Relaxed structures: YZnAsO

One point defect at a time was put into YZnAsO: As vacancy; Y vacancy; O interstitial. The perfect cell has 32 atoms. Its lattice was held, and the atoms relaxed.

YZnAsO (R-3m), relaxed in r2SCAN:
{"group": "R-3m", "cell": {"a": 3.95, "c": 30.89}, "sites": [["As", "6c", 0, 0, 0.3895], ["O", "6c", 0, 0, 0.1939], ["Y", "6c", 0, 0, 0.1219], ["Zn", "6c", 0, 0, 0.3047]]}

YZnAsO (R-3m), relaxed in r2SCAN+D3(BJ):
{"group": "R-3m", "cell": {"a": 3.93, "c": 30.73}, "sites": [["As", "6c", 0, 0, 0.3895], ["O", "6c", 0, 0, 0.194], ["Y", "6c", 0, 0, 0.1217], ["Zn", "6c", 0, 0, 0.3049]]}

A neutral As vacancy in YZnAsO (R-3m), 32-atom cell, spin-polarized, relaxed in r2SCAN:
{"group": "R3m", "cell": {"a": 7.899, "c": 30.89}, "sites": [["As", "3a", 0, 0, 0.1105], ["As", "9b", 0.1695, 0.339, 0.2215], ["As", "9b", 0.17, 0.34, 0.4445], ["O", "3a", 0, 0, 0.306], ["O", "3a", 0, 0, 0.6911], ["O", "9b", 0.1689, 0.3378, 0.027], ["O", "9b", 0.1727, 0.3454, 0.6379], ["Y", "3a", 0, 0, 0.3791], ["Y", "3a", 0, 0, 0.6199], ["Y", "9b", 0.1672, 0.3344, 0.7109], ["Y", "9b", 0.1704, 0.3407, 0.9548], ["Zn", "3a", 0, 0, 0.1963], ["Zn", "3a", 0, 0, 0.8113], ["Zn", "9b", 0.1688, 0.3377, 0.1376], ["Zn", "9b", 0.1875, 0.375, 0.5311]]}

A neutral As vacancy in YZnAsO (R-3m), 32-atom cell, spin-polarized, relaxed in PBEsol:
{"group": "R3m", "cell": {"a": 7.84, "c": 30.621}, "sites": [["As", "3a", 0, 0, 0.6101], ["As", "9b", 0.1695, 0.3389, 0.9441], ["As", "9b", 0.1704, 0.3408, 0.7217], ["O", "3a", 0, 0, 0.1917], ["O", "3a", 0, 0, 0.8058], ["O", "9b", 0.1688, 0.3377, 0.5271], ["O", "9b", 0.1721, 0.3443, 0.1377], ["Y", "3a", 0, 0, 0.1203], ["Y", "3a", 0, 0, 0.8791], ["Y", "9b", 0.1673, 0.3346, 0.2109], ["Y", "9b", 0.1705, 0.3409, 0.4545], ["Zn", "3a", 0, 0, 0.3096], ["Zn", "3a", 0, 0, 0.6964], ["Zn", "9b", 0.1686, 0.3372, 0.6382], ["Zn", "9b", 0.1905, 0.381, 0.0314]]}

A neutral As vacancy in YZnAsO (R-3m), 32-atom cell, spin-polarized, relaxed in r2SCAN+D3(BJ):
{"group": "R3m", "cell": {"a": 7.861, "c": 30.73}, "sites": [["As", "3a", 0, 0, 0.8895], ["As", "9b", 0.006, 0.503, 0.1119], ["As", "9b", 0.0065, 0.5033, 0.8888], ["O", "3a", 0, 0, 0.3086], ["O", "3a", 0, 0, 0.6941], ["O", "9b", 0.0044, 0.5022, 0.3063], ["O", "9b", 0.0116, 0.5058, 0.6956], ["Y", "3a", 0, 0, 0.3801], ["Y", "3a", 0, 0, 0.6208], ["Y", "9b", 0.0011, 0.5006, 0.6222], ["Y", "9b", 0.0073, 0.5036, 0.3789], ["Zn", "3a", 0, 0, 0.189], ["Zn", "3a", 0, 0, 0.804], ["Zn", "9b", 0.0044, 0.5022, 0.1955], ["Zn", "9b", 0.0437, 0.5218, 0.8021]]}

A neutral Y vacancy in YZnAsO (R-3m), 32-atom cell, spin-polarized, relaxed in r2SCAN:
{"group": "R3m", "cell": {"a": 7.899, "c": 30.89}, "sites": [["As", "3a", 0, 0, 0.3861], ["As", "3a", 0, 0, 0.6085], ["As", "9b", 0.0004, 0.5002, 0.3893], ["As", "9b", 0.0029, 0.5015, 0.6115], ["O", "3a", 0, 0, 0.1995], ["O", "3a", 0, 0, 0.805], ["O", "9b", 0.1724, 0.3448, 0.5292], ["O", "9b", 0.1911, 0.3822, 0.1397], ["Y", "3a", 0, 0, 0.8762], ["Y", "9b", 0.0045, 0.5023, 0.1239], ["Y", "9b", 0.0088, 0.5044, 0.8735], ["Zn", "3a", 0, 0, 0.3056], ["Zn", "3a", 0, 0, 0.6917], ["Zn", "9b", 0.0043, 0.5022, 0.6941], ["Zn", "9b", 0.0044, 0.5022, 0.3073]]}

A neutral Y vacancy in YZnAsO (R-3m), 32-atom cell, spin-polarized, relaxed in PBEsol:
{"group": "R3m", "cell": {"a": 7.84, "c": 30.621}, "sites": [["As", "3a", 0, 0, 0.3869], ["As", "3a", 0, 0, 0.6079], ["As", "9b", 0.0034, 0.5017, 0.6106], ["As", "9b", 0.1674, 0.3348, 0.7236], ["O", "3a", 0, 0, 0.1999], ["O", "3a", 0, 0, 0.8048], ["O", "9b", 0.1719, 0.3439, 0.5293], ["O", "9b", 0.1899, 0.3799, 0.1394], ["Y", "3a", 0, 0, 0.8762], ["Y", "9b", 0.0045, 0.5023, 0.1238], ["Y", "9b", 0.0086, 0.5043, 0.8737], ["Zn", "3a", 0, 0, 0.3058], ["Zn", "3a", 0, 0, 0.6919], ["Zn", "9b", 0.0037, 0.5019, 0.6933], ["Zn", "9b", 0.0048, 0.5024, 0.3079]]}

A neutral Y vacancy in YZnAsO (R-3m), 32-atom cell, spin-polarized, relaxed in r2SCAN+D3(BJ):
{"group": "R3m", "cell": {"a": 7.861, "c": 30.73}, "sites": [["As", "3a", 0, 0, 0.3915], ["As", "3a", 0, 0, 0.6137], ["As", "9b", 0.0007, 0.5004, 0.6103], ["As", "9b", 0.1682, 0.3363, 0.722], ["O", "3a", 0, 0, 0.1951], ["O", "3a", 0, 0, 0.8006], ["O", "9b", 0.0108, 0.5054, 0.8041], ["O", "9b", 0.0472, 0.5236, 0.1939], ["Y", "3a", 0, 0, 0.1236], ["Y", "9b", 0.1687, 0.3375, 0.2097], ["Y", "9b", 0.171, 0.3419, 0.4597], ["Zn", "3a", 0, 0, 0.308], ["Zn", "3a", 0, 0, 0.6945], ["Zn", "9b", 0.1687, 0.3375, 0.6393], ["Zn", "9b", 0.1689, 0.3378, 0.0259]]}

A neutral O interstitial in YZnAsO (R-3m), 32-atom cell, relaxed in r2SCAN:
{"group": "R3m", "cell": {"a": 7.899, "c": 30.89}, "sites": [["As", "3a", 0, 0, 0.1104], ["As", "3a", 0, 0, 0.8737], ["As", "9b", 0.0125, 0.5063, 0.1092], ["As", "9b", 0.167, 0.334, 0.2231], ["O", "3a", 0, 0, 0.3056], ["O", "3a", 0, 0, 0.698], ["O", "3a", 0, 0, 0.9344], ["O", "9b", 0.0063, 0.5032, 0.6931], ["O", "9b", 0.0154, 0.5077, 0.3071], ["Y", "3a", 0, 0, 0.3755], ["Y", "3a", 0, 0, 0.6236], ["Y", "9b", 0.0108, 0.5054, 0.6218], ["Y", "9b", 0.169, 0.338, 0.711], ["Zn", "3a", 0, 0, 0.1971], ["Zn", "3a", 0, 0, 0.7805], ["Zn", "9b", 0.0066, 0.5033, 0.806], ["Zn", "9b", 0.0095, 0.5048, 0.1924]]}

A neutral O interstitial in YZnAsO (R-3m), 32-atom cell, relaxed in PBEsol:
{"group": "R3m", "cell": {"a": 7.84, "c": 30.621}, "sites": [["As", "3a", 0, 0, 0.3725], ["As", "3a", 0, 0, 0.61], ["As", "9b", 0.0145, 0.5072, 0.6086], ["As", "9b", 0.1669, 0.3338, 0.7239], ["O", "3a", 0, 0, 0.1983], ["O", "3a", 0, 0, 0.4342], ["O", "3a", 0, 0, 0.8051], ["O", "9b", 0.0062, 0.5031, 0.1934], ["O", "9b", 0.0149, 0.5075, 0.8071], ["Y", "3a", 0, 0, 0.1237], ["Y", "3a", 0, 0, 0.8752], ["Y", "9b", 0.0114, 0.5057, 0.1217], ["Y", "9b", 0.1692, 0.3383, 0.2112], ["Zn", "3a", 0, 0, 0.28], ["Zn", "3a", 0, 0, 0.6965], ["Zn", "9b", 0.0068, 0.5034, 0.3067], ["Zn", "9b", 0.0111, 0.5055, 0.6921]]}

A neutral O interstitial in YZnAsO (R-3m), 32-atom cell, relaxed in r2SCAN+D3(BJ):
{"group": "R3m", "cell": {"a": 7.861, "c": 30.73}, "sites": [["As", "3a", 0, 0, 0.1265], ["As", "3a", 0, 0, 0.8897], ["As", "9b", 0.0006, 0.5003, 0.1102], ["As", "9b", 0.1731, 0.3462, 0.2242], ["O", "3a", 0, 0, 0.0657], ["O", "3a", 0, 0, 0.3018], ["O", "3a", 0, 0, 0.6947], ["O", "9b", 0.1696, 0.3392, 0.6401], ["O", "9b", 0.1743, 0.3486, 0.0263], ["Y", "3a", 0, 0, 0.3767], ["Y", "3a", 0, 0, 0.6244], ["Y", "9b", 0.0046, 0.5023, 0.6222], ["Y", "9b", 0.1718, 0.3435, 0.7117], ["Zn", "3a", 0, 0, 0.2192], ["Zn", "3a", 0, 0, 0.8033], ["Zn", "9b", 0.1699, 0.3398, 0.5271], ["Zn", "9b", 0.1716, 0.3431, 0.141]]}
